Relaxed structures: NbNi2In

In NbNi2In, every Nb atom was replaced by Ti or Ta. Each began in the structure of NbNi2In, and the atoms and the lattice relaxed within its symmetry.

NbNi2In (Fm-3m), relaxed in PBEsol (our DFT code):
{"group": "Fm-3m", "cell": {"a": 6.108}, "sites": [["In", "4b", 0, 0, 0.5], ["Nb", "4a", 0, 0, 0], ["Ni", "8c", 0.25, 0.25, 0.25]]}

NbNi2In (Fm-3m), relaxed in SOGGA (VASP):
{"group": "Fm-3m", "cell": {"a": 6.089}, "sites": [["In", "4b", 0, 0, 0.5], ["Nb", "4a", 0, 0, 0], ["Ni", "8c", 0.25, 0.25, 0.25]]}

NbNi2In (Fm-3m), relaxed in r2SCAN+rVV10 (our DFT code):
{"group": "Fm-3m", "cell": {"a": 6.119}, "sites": [["In", "4b", 0, 0, 0.5], ["Nb", "4a", 0, 0, 0], ["Ni", "8c", 0.25, 0.25, 0.25]]}

NbNi2In (Fm-3m), relaxed in HSE06 (our DFT code):
{"group": "Fm-3m", "cell": {"a": 6.127}, "sites": [["In", "4b", 0, 0, 0.5], ["Nb", "4a", 0, 0, 0], ["Ni", "8c", 0.25, 0.25, 0.25]]}

TiNi2In (Fm-3m), relaxed in SOGGA (VASP):
{"group": "Fm-3m", "cell": {"a": 6.021}, "sites": [["In", "4b", 0, 0, 0.5], ["Ni", "8c", 0.25, 0.25, 0.25], ["Ti", "4a", 0, 0, 0]]}

TiNi2In (Fm-3m), relaxed in r2SCAN+rVV10 (our DFT code):
{"group": "Fm-3m", "cell": {"a": 6.045}, "sites": [["In", "4b", 0, 0, 0.5], ["Ni", "8c", 0.25, 0.25, 0.25], ["Ti", "4a", 0, 0, 0]]}

TiNi2In (Fm-3m), relaxed in HSE06 (our DFT code):
{"group": "Fm-3m", "cell": {"a": 6.062}, "sites": [["In", "4b", 0, 0, 0.5], ["Ni", "8c", 0.25, 0.25, 0.25], ["Ti", "4a", 0, 0, 0]]}

TaNi2In (Fm-3m), relaxed in r2SCAN (our DFT code):
{"group": "Fm-3m", "cell": {"a": 6.125}, "sites": [["In", "4b", 0, 0, 0.5], ["Ni", "8c", 0.25, 0.25, 0.25], ["Ta", "4a", 0, 0, 0]]}

TaNi2In (Fm-3m), relaxed in SOGGA (VASP):
{"group": "Fm-3m", "cell": {"a": 6.085}, "sites": [["In", "4b", 0, 0, 0.5], ["Ni", "8c", 0.25, 0.25, 0.25], ["Ta", "4a", 0, 0, 0]]}

TaNi2In (Fm-3m), relaxed in r2SCAN+rVV10 (our DFT code):
{"group": "Fm-3m", "cell": {"a": 6.104}, "sites": [["In", "4b", 0, 0, 0.5], ["Ni", "8c", 0.25, 0.25, 0.25], ["Ta", "4a", 0, 0, 0]]}

TaNi2In (Fm-3m), relaxed in HSE06 (our DFT code):
{"group": "Fm-3m", "cell": {"a": 6.12}, "sites": [["In", "4b", 0, 0, 0.5], ["Ni", "8c", 0.25, 0.25, 0.25], ["Ta", "4a", 0, 0, 0]]}
